Relaxed structures: Fe

In pure Fe, every Fe atom was replaced by Co, Ni or Rh. Each began in the structure of Fe, and the atoms and the lattice relaxed within its symmetry.

Fe (Fm-3m), relaxed in SCAN (VASP) (doubtful):
{"group": "Fm-3m", "cell": {"a": 3.401}, "sites": [["Fe", "4a", 0, 0, 0]]}

Rh (Fm-3m), relaxed in SCAN (VASP):
{"group": "Fm-3m", "cell": {"a": 3.786}, "sites": [["Rh", "4a", 0, 0, 0]]}
